Ti4TaN5 (Immm)

This crystal was derived from Ti4VN5 (Immm; itself made from TiN by substitution) by replacing V by Ta.

Method
PBEsol: plane-wave DFT (VASP), gave the structure
SevenNet-0: machine-learned potential, relaxed for itself

Computing times, on virtual CPUs of a shared AMD EPYC server
Method | k-points | One run
PBEsol (VASP) | 11×11×11 | 2.8 min on 4 CPUs
rSCAN (VASP) | 11×11×11 | 3.9 min on 8 CPUs
HSE06 (VASP) | 6×6×6 | 86 min on 16 CPUs
SevenNet-0 | n/a | under 1 s on 1 CPU
One run is the wall time to compute the 10-atom cell from scratch, at fixed geometry with those k-points, plus any analysis of its bands, orbitals and charges, which differs between methods.

The density of states is a broadened average over interpolated bands, and can be 20% or more from the value at the Fermi level itself.

Properties
Formation energy (eV/atom): PBEsol gives −1.800, SevenNet-0 gives −1.657
Volume per atom (Å³): PBEsol gives 9.57, SevenNet-0 gives 9.89
Bulk modulus (GPa): SevenNet-0 gives 300
Density of states at E_F (states/eV per atom): PBEsol gives 0.43

It has no band gap in PBEsol, and the states at the Fermi level are mainly Ti d.

Stability
At 0 K, SevenNet-0 finds no imaginary vibration in a supercell of 80 atoms.

Structure
The crystal is orthorhombic (Immm). Its primitive cell in fractional coordinates:
a, b, c = 3.002, 4.247, 7.944 Å; α, β, γ = 105.5°, 100.89°, 90°
N 0.2003 0.7003 0.4005
N 0.7997 0.2997 0.5995
N 0.397 0.897 0.794
N 0 0.5 0
N 0.603 0.103 0.206
Ti 0.2015 0.2015 0.4029
Ti 0.7985 0.7985 0.5971
Ti 0.3977 0.3977 0.7954
Ti 0.6023 0.6023 0.2046
Ta 0 0 0